Relaxed structures: GaAl3B2N6

In GaAl3B2N6, every Ga atom was replaced by Sc, As, Y or In. Each began in the structure of GaAl3B2N6, and the atoms and the lattice relaxed within its symmetry.

GaAl3B2N6 (P3m1), unstable to distortion according to a learned potential, relaxed in PBE (VASP):
{"group": "P3m1", "cell": {"a": 2.973, "c": 14.566}, "sites": [["Al", "1a", 0, 0, 0.5005], ["Al", "1b", "1/3", "2/3", 0.6778], ["Al", "1c", "2/3", "1/3", 0.3233], ["B", "1b", "1/3", "2/3", 0.1575], ["B", "1c", "2/3", "1/3", 0.8302], ["Ga", "1a", 0, 0, 0.0002], ["N", "1a", 0, 0, 0.3719], ["N", "1a", 0, 0, 0.8661], ["N", "1b", "1/3", "2/3", 0.0539], ["N", "1b", "1/3", "2/3", 0.5493], ["N", "1c", "2/3", "1/3", 0.1935], ["N", "1c", "2/3", "1/3", 0.7257]]}

YAl3B2N6 (P3m1), unstable to distortion according to a learned potential, relaxed in PBE (VASP):
{"group": "P3m1", "cell": {"a": 3.039, "c": 15.225}, "sites": [["Al", "1a", 0, 0, 0.5007], ["Al", "1b", "1/3", "2/3", 0.6691], ["Al", "1c", "2/3", "1/3", 0.3326], ["B", "1b", "1/3", "2/3", 0.1734], ["B", "1c", "2/3", "1/3", 0.8124], ["N", "1a", 0, 0, 0.3768], ["N", "1a", 0, 0, 0.8473], ["N", "1b", "1/3", "2/3", 0.0746], ["N", "1b", "1/3", "2/3", 0.5452], ["N", "1c", "2/3", "1/3", 0.208], ["N", "1c", "2/3", "1/3", 0.7123], ["Y", "1a", 0, 0, 0.9976]]}

InAl3B2N6 (P3m1), unstable to distortion according to a learned potential, relaxed in PBE (VASP):
{"group": "P3m1", "cell": {"a": 3.025, "c": 15.002}, "sites": [["Al", "1a", 0, 0, 0.5], ["Al", "1b", "1/3", "2/3", 0.6714], ["Al", "1c", "2/3", "1/3", 0.3288], ["B", "1b", "1/3", "2/3", 0.1679], ["B", "1c", "2/3", "1/3", 0.8184], ["In", "1a", 0, 0, 0.9976], ["N", "1a", 0, 0, 0.3757], ["N", "1a", 0, 0, 0.8529], ["N", "1b", "1/3", "2/3", 0.0693], ["N", "1b", "1/3", "2/3", 0.5471], ["N", "1c", "2/3", "1/3", 0.2035], ["N", "1c", "2/3", "1/3", 0.7175]]}

InAl3B2N6 (P3m1), held on the lattice of GaAl3B2N6, relaxed in PBE (VASP):
{"group": "P3m1", "cell": {"a": 2.973, "c": 14.566}, "sites": [["Al", "1a", 0, 0, 0.5002], ["Al", "1b", "1/3", "2/3", 0.6714], ["Al", "1c", "2/3", "1/3", 0.3292], ["B", "1b", "1/3", "2/3", 0.1694], ["B", "1c", "2/3", "1/3", 0.8192], ["In", "1a", 0, 0, 0.9968], ["N", "1a", 0, 0, 0.3753], ["N", "1a", 0, 0, 0.8523], ["N", "1b", "1/3", "2/3", 0.0694], ["N", "1b", "1/3", "2/3", 0.5466], ["N", "1c", "2/3", "1/3", 0.2033], ["N", "1c", "2/3", "1/3", 0.7169]]}
